Relaxed structures: ZnIn3AsSe4

In ZnIn3AsSe4, every In atom was replaced by Al or Tl. Each began in the structure of ZnIn3AsSe4, and the atoms and the lattice relaxed within its symmetry.

ZnIn3AsSe4 (P1), relaxed in HSE06 (VASP):
9
Lattice="-5.8862 0.0052 -0.0059 -2.9293 -6.5517 0.0057 -2.9486 0.038 6.58" pbc="T T T"
Zn -2.928 -6.543 0.006
Se -7.274 -4.733 0.773
In -2.814 -2.619 1.29
Se -1.409 -0.534 1.972
Se -4.399 -3.427 3.247
In -5.791 -1.306 3.954
Se -7.151 -5.859 4.552
In -8.756 -3.958 5.328
As -7.369 -1.847 5.956

ZnIn3AsSe4 (P1), relaxed in PBEsol (GPAW):
9
Lattice="-5.777 0.009 -0.006 -2.8707 -6.4569 0.0003 -2.8938 0.0447 6.4911" pbc="T T T"
Zn -2.889 -6.421 0.021
Se -7.08 -4.705 0.825
In -2.751 -2.599 1.277
Se -1.437 -0.454 1.959
Se -4.384 -3.452 3.171
In -5.663 -1.269 3.887
Se -6.93 -5.744 4.435
In -8.598 -3.906 5.234
As -7.249 -1.786 5.878

ZnAl3AsSe4 (P1), relaxed in PBEsol (GPAW):
9
Lattice="-5.5446 -0.0068 -0.0041 -2.7725 -6.2175 0.0541 -2.7791 -0.018 6.1585" pbc="T T T"
Se -6.797 -4.422 0.763
Al -2.622 -2.502 1.263
Se -1.393 -0.547 1.939
Se -4.128 -3.229 3.058
Al -5.469 -1.284 3.702
Se -6.857 -5.589 4.238
Al -8.288 -3.799 4.989
As -6.871 -1.912 5.582
Zn -8.307 -0.044 6.145

ZnAl3AsSe4 (P1), relaxed in r2SCAN (VASP):
9
Lattice="-5.5911 -0.0088 -0.0035 -2.798 -6.255 0.0599 -2.803 -0.0243 6.1855" pbc="T T T"
Se -6.888 -4.418 0.729
Al -2.655 -2.509 1.269
Se -1.373 -0.599 1.937
Se -4.126 -3.201 3.095
Al -5.53 -1.302 3.727
Se -6.972 -5.644 4.3
Al -8.355 -3.818 5.022
As -6.918 -1.948 5.605
Zn -8.353 -0.069 6.158

ZnTl3AsSe4 (P1), relaxed in PBEsol (GPAW):
9
Lattice="-5.8501 0.013 -0.0102 -2.9025 -6.5116 -0.0136 -2.9257 0.0589 6.5919" pbc="T T T"
Zn -2.959 -6.414 0.032
Se -7.145 -4.797 0.849
Tl -2.801 -2.638 1.263
Se -1.459 -0.419 1.971
Se -4.48 -3.556 3.199
Tl -5.714 -1.278 3.953
Se -6.921 -5.781 4.487
Tl -8.679 -3.917 5.292
As -7.378 -1.72 5.974

ZnTl3AsSe4 (P1), relaxed in r2SCAN (VASP):
9
Lattice="-5.9487 0.0127 -0.0089 -2.952 -6.6055 -0.0186 -2.9767 0.0651 6.6769" pbc="T T T"
Zn -2.996 -6.53 0.012
Se -7.321 -4.847 0.814
Tl -2.853 -2.656 1.262
Se -1.434 -0.474 1.971
Se -4.501 -3.54 3.258
Tl -5.828 -1.303 4.016
Se -7.096 -5.879 4.587
Tl -8.817 -3.962 5.384
As -7.501 -1.75 6.047

ZnTl3AsSe4 (P1), held on the lattice of ZnIn3AsSe4, relaxed in HSE06 (VASP):
9
Lattice="-5.8854 0.005 -0.0057 -2.9291 -6.5522 0.0062 -2.9484 0.0375 6.5812" pbc="T T T"
Zn -2.972 -6.473 0.042
Se -7.221 -4.801 0.84
Tl -2.816 -2.641 1.265
Se -1.45 -0.464 1.971
Se -4.469 -3.533 3.216
Tl -5.772 -1.315 3.96
Se -7.035 -5.854 4.511
Tl -8.734 -3.966 5.312
As -7.417 -1.785 5.969

ZnTl3AsSe4 (P1), held on the lattice of ZnIn3AsSe4, relaxed in PBEsol (GPAW):
9
Lattice="-5.7772 0.0094 -0.0059 -2.8703 -6.4557 -0.0003 -2.8939 0.0455 6.4914" pbc="T T T"
Zn -2.929 -6.343 0.056
Se -7.02 -4.774 0.89
Tl -2.758 -2.628 1.255
Se -1.481 -0.381 1.956
Se -4.468 -3.568 3.139
Tl -5.638 -1.272 3.893
Se -6.805 -5.733 4.394
Tl -8.58 -3.908 5.209
As -7.301 -1.717 5.891

ZnTl3AsSe4 (P1), held on the lattice of ZnIn3AsSe4, relaxed in r2SCAN (VASP):
9
Lattice="-5.8661 0.0057 -0.0059 -2.9187 -6.5287 0.0011 -2.9385 0.0427 6.5688" pbc="T T T"
Zn -2.967 -6.438 0.048
Se -7.181 -4.813 0.86
Tl -2.807 -2.641 1.256
Se -1.459 -0.43 1.959
Se -4.487 -3.555 3.194
Tl -5.743 -1.297 3.951
Se -6.963 -5.821 4.492
Tl -8.707 -3.949 5.292
As -7.41 -1.751 5.959
